Relaxed structures: MnFe5Ni

The amount of Co in MnFe5Ni was varied, by putting it in place of one Fe atom (site 4 of 5) in cells of 28 and 7 atoms. In each cell the atoms and the lattice relaxed.

Co substituting for Fe (site 4 of 5) in MnFe5Ni (R3m), 5% Co, spin-polarized, relaxed in r2SCAN:
{"group": "R3m", "cell": {"a": 5.146, "c": 44.327}, "sites": [["Co", "3a", 0, 0, 0.93], ["Fe", "3a", 0, 0, 0.0692], ["Fe", "3a", 0, 0, 0.215], ["Fe", "3a", 0, 0, 0.6452], ["Fe", "3a", 0, 0, 0.7839], ["Fe", "9b", 0.0003, 0.5002, 0.069], ["Fe", "9b", 0.0004, 0.5002, 0.9304], ["Fe", "9b", 0.0022, 0.5011, 0.6446], ["Fe", "9b", 0.1669, 0.3338, 0.1173], ["Fe", "9b", 0.1672, 0.3344, 0.5489], ["Mn", "3a", 0, 0, 0.4998], ["Mn", "9b", 0.0004, 0.5002, 0.4996], ["Ni", "3a", 0, 0, 0.3566], ["Ni", "9b", 0.1671, 0.3342, 0.6903]]}

Co substituting for Fe (site 4 of 5) in MnFe5Ni (R3m), 5% Co, spin-polarized, relaxed in PBEsol (doubtful):
{"group": "R3m", "cell": {"a": 4.876, "c": 42.169}, "sites": [["Co", "3a", 0, 0, 0.0717], ["Fe", "3a", 0, 0, 0.2133], ["Fe", "3a", 0, 0, 0.3573], ["Fe", "3a", 0, 0, 0.7863], ["Fe", "3a", 0, 0, 0.9285], ["Fe", "9b", 0.0003, 0.5001, 0.9277], ["Fe", "9b", 0.0006, 0.5003, 0.0727], ["Fe", "9b", 0.0023, 0.5012, 0.2134], ["Fe", "9b", 0.1672, 0.3343, 0.6912], ["Fe", "9b", 0.1672, 0.3345, 0.1189], ["Mn", "3a", 0, 0, 0.4999], ["Mn", "9b", 0.0002, 0.5001, 0.5001], ["Ni", "3a", 0, 0, 0.6429], ["Ni", "9b", 0, 0.5, 0.6428]]}

Co substituting for Fe (site 4 of 5) in MnFe5Ni (R3m), 20% Co, spin-polarized, relaxed in r2SCAN:
7
Lattice="-2.5826 0 0 1.2913 -2.2366 0 1.2913 0.7455 14.4925" pbc="T T T"
Mn 0 0 0.046
Fe 0 -1.491 2.199
Co -1.291 -0.746 4.218
Fe 0 0 6.214
Ni 0 -1.491 8.21
Fe 1.291 -0.746 10.228
Fe 0 0 12.364

Co substituting for Fe (site 4 of 5) in MnFe5Ni (R3m), 20% Co, spin-polarized, relaxed in PBEsol:
7
Lattice="-2.4463 0 0 1.2231 -2.1185 0 1.2231 0.7062 14.1247" pbc="T T T"
Fe 0 -1.412 1.991
Co -1.223 -0.706 3.986
Fe 0 0 6.033
Ni 0 -1.412 8.076
Fe 1.223 -0.706 10.113
Fe 0 0 12.183
Mn 0 -1.412 14.116
